Relaxed structures: PtPd3In4

In PtPd3In4, one Pd atom in 12 was replaced by Co or Cu. All runs used one cell of 32 atoms, in which the atoms and the lattice relaxed.

PtPd3In4 (R3), relaxed in HSE06:
{"group": "R3", "cell": {"a": 7.412, "c": 9.023}, "sites": [["In", "3a", 0, 0, 0.2247], ["In", "9b", 0.1054, 0.3951, 0.4343], ["Pd", "9b", 0.0292, 0.7661, 0.0004], ["Pt", "3a", 0, 0, 0.5296]]}

Co substituting for Pd in PtPd3In4 (R3), 1 in 12, spin-polarized, relaxed in r2SCAN:
32
Lattice="0.0061 0.0014 -9.0245 -7.4016 -4.2733 3.0138 -7.3989 4.2757 -3.0038" pbc="T T T"
Pd -6.651 1.684 -9.025
In -11.778 0.399 -8.112
In -4.382 0.409 -8.097
In -9.257 2.405 -8.111
Pt -11.1 -2.127 -7.233
Pt -3.668 -2.112 -7.24
In -7.399 0.004 -6.987
In 0.003 0.003 -7.009
Pd -6.637 -2.579 -6.014
Pd -10.017 0.644 -6.006
Co -2.627 0.621 -5.991
Pd -5.509 1.954 -6.031
In -9.247 -1.85 -5.087
In -12.274 -0.661 -5.102
In -4.853 -0.661 -5.104
In -8.078 2.537 -5.099
Pt -0.036 -0.012 -4.268
Pt -7.389 0.005 -4.235
In -3.697 2.12 -3.979
Pd -5.527 -2.322 -3.012
Pd -10.346 -0.484 -2.98
Pd -2.931 -0.434 -3.022
Pd -6.314 2.779 -3.01
In -8.07 -1.743 -2.091
In -12.949 0.286 -2.094
In -5.545 0.278 -2.087
In -8.563 1.456 -2.099
In -3.697 -2.136 -0.974
Pd -6.314 -1.493 0.01
Pd -9.236 -0.201 0.005
Pd -1.859 -0.175 0.021
In -8.563 -2.81 0.926

Co substituting for Pd in PtPd3In4 (R3), 1 in 12, spin-polarized, relaxed in PBEsol:
32
Lattice="0.0027 0.0001 -8.9639 -7.3351 -4.2359 2.9902 -7.3385 4.245 -2.9858" pbc="T T T"
Pt -10.977 2.139 -10.204
Pd -6.583 1.678 -8.958
In -11.686 0.404 -8.064
In -9.192 2.423 -8.076
In -4.322 0.42 -8.013
Pt -11.003 -2.108 -7.208
Pt -7.352 4.231 -7.197
In -7.341 0.009 -6.944
In -0.046 -0.001 -6.946
Pd -6.584 -2.542 -5.951
Pd -9.921 0.629 -5.98
Co -2.598 0.616 -5.961
Pd -5.482 1.957 -5.989
In -12.165 -0.64 -5.083
In -4.779 -0.636 -5.085
In -8.012 2.504 -5.059
In -9.198 -1.868 -5.021
Pt -7.32 -0.021 -4.213
In -3.644 2.08 -3.988
Pd -5.505 -2.296 -3.011
Pd -10.27 -0.435 -2.973
Pd -2.893 -0.433 -2.989
Pd -6.247 2.76 -2.978
In -8.046 -1.757 -2.081
In -12.847 0.293 -2.064
In -5.499 0.27 -2.07
In -8.471 1.441 -2.089
In -3.679 -2.117 -0.987
Pd -6.26 -1.469 -0.001
Pd -9.163 -0.181 0.003
Pd -1.838 -0.196 -0.003
In -8.476 -2.773 0.929

Co substituting for Pd in PtPd3In4 (R3), 1 in 12, spin-polarized, relaxed in HSE06:
32
Lattice="0.0079 0.0016 -9.026 -7.4175 -4.2812 3.0159 -7.4087 4.2751 -3.0029" pbc="T T T"
Pt -3.703 2.143 -10.25
Pd -6.657 1.681 -9.023
In -11.793 0.391 -8.109
In -4.397 0.4 -8.113
In -9.267 2.391 -8.106
Pt -3.685 -2.117 -7.239
In -14.793 0.001 -7.003
In -7.407 0 -6.991
Pd -6.64 -2.593 -6.022
Pd -10.044 0.638 -5.996
Co -2.623 0.622 -5.989
Pd -5.523 1.948 -6.019
In -9.246 -1.839 -5.114
In -12.297 -0.68 -5.093
In -4.876 -0.677 -5.099
In -8.091 2.544 -5.104
Pt -0.045 -0.004 -4.286
Pt -7.406 0.014 -4.242
In -11.106 2.136 -3.97
In -3.714 2.133 -3.968
Pd -5.53 -2.325 -2.996
Pd -10.351 -0.508 -2.98
Pd -2.94 -0.442 -3.018
Pd -6.335 2.769 -3.008
In -8.06 -1.725 -2.09
In -12.968 0.275 -2.102
In -5.555 0.28 -2.091
In -8.589 1.455 -2.095
Pd -6.33 -1.511 0.02
Pd -9.256 -0.204 0.012
Pd -1.863 -0.164 0.04
In -8.588 -2.826 0.919

Cu substituting for Pd in PtPd3In4 (R3), 1 in 12, relaxed in r2SCAN:
32
Lattice="0.0034 -0.0005 -9.0221 -7.4034 -4.2734 3.0099 -7.4017 4.2744 -3.0044" pbc="T T T"
Pd -6.657 1.686 -9.024
In -11.782 0.393 -8.11
In -4.389 0.406 -8.105
In -9.257 2.404 -8.116
Pt -11.104 -2.134 -7.229
Pt -3.693 -2.11 -7.233
In -14.784 0.006 -6.996
In -7.401 0.002 -6.99
Pd -6.64 -2.588 -6.023
Pd -10.026 0.644 -6.005
Cu -2.616 0.645 -6.004
Pd -5.509 1.937 -6.01
In -9.237 -1.851 -5.108
In -12.284 -0.669 -5.095
In -4.863 -0.67 -5.101
In -8.084 2.537 -5.106
Pt -0.043 0.006 -4.261
Pt -7.396 0.01 -4.235
In -3.697 2.127 -3.97
Pd -5.526 -2.326 -3.005
Pd -10.352 -0.498 -3.001
Pd -2.945 -0.448 -3.031
Pd -6.324 2.776 -3.013
In -8.067 -1.726 -2.095
In -12.95 0.278 -2.1
In -5.549 0.281 -2.09
In -8.578 1.455 -2.1
In -3.696 -2.135 -0.972
Pd -6.318 -1.5 0.01
Pd -9.239 -0.201 0.001
Pd -1.849 -0.183 0.035
In -8.572 -2.818 0.923

Cu substituting for Pd in PtPd3In4 (R3), 1 in 12, relaxed in PBEsol:
32
Lattice="0.0024 0.0006 -8.9702 -7.3531 -4.2442 2.9923 -7.3532 4.2471 -2.9884" pbc="T T T"
Pd -6.61 1.681 -8.971
In -11.709 0.395 -8.063
In -4.364 0.408 -8.055
In -9.198 2.388 -8.069
Pt -11.03 -2.118 -7.194
Pt -3.67 -2.097 -7.197
In -14.686 0.008 -6.96
In -7.354 0.004 -6.953
Pd -6.592 -2.564 -5.986
Pd -9.958 0.637 -5.972
Cu -2.59 0.633 -5.974
Pd -5.485 1.928 -5.975
In -9.177 -1.841 -5.077
In -12.198 -0.66 -5.065
In -4.823 -0.661 -5.071
In -8.037 2.525 -5.075
Pt -7.346 0.011 -4.216
Pt -0.04 0.006 -4.238
In -3.672 2.111 -3.955
Pd -5.495 -2.308 -2.989
Pd -10.28 -0.483 -2.986
Pd -2.923 -0.441 -3.01
Pd -6.279 2.752 -2.997
In -8.018 -1.711 -2.082
In -12.866 0.273 -2.085
In -5.512 0.275 -2.076
In -8.516 1.45 -2.086
In -3.673 -2.121 -0.969
Pd -6.273 -1.494 0.01
Pd -9.184 -0.198 0
Pd -1.841 -0.182 0.033
In -8.51 -2.796 0.919

Cu substituting for Pd in PtPd3In4 (R3), 1 in 12, relaxed in HSE06:
32
Lattice="0.0042 0.0001 -9.0235 -7.4126 -4.2772 3.0114 -7.4079 4.274 -3.0044" pbc="T T T"
Pt -3.704 2.139 -10.249
Pd -6.657 1.684 -9.02
In -11.79 0.392 -8.11
In -4.397 0.402 -8.116
In -9.263 2.398 -8.113
Pt -3.697 -2.11 -7.237
In -14.789 0.002 -6.999
In -7.406 0 -6.993
Pd -6.641 -2.595 -6.023
Pd -10.042 0.638 -5.998
Cu -2.619 0.635 -6.001
Pd -5.517 1.939 -6.006
In -9.243 -1.845 -5.119
In -12.296 -0.678 -5.093
In -4.877 -0.679 -5.099
In -8.089 2.54 -5.109
Pt -0.043 0.006 -4.273
Pt -7.407 0.013 -4.243
In -11.106 2.139 -3.974
In -3.704 2.132 -3.969
Pd -5.532 -2.325 -2.994
Pd -10.354 -0.504 -2.996
Pd -2.945 -0.45 -3.028
Pd -6.336 2.77 -3.01
In -8.067 -1.722 -2.095
In -12.962 0.276 -2.102
In -5.556 0.283 -2.094
In -8.59 1.454 -2.099
Pd -6.33 -1.511 0.015
Pd -9.251 -0.199 0.007
Pd -1.854 -0.174 0.045
In -8.585 -2.826 0.919
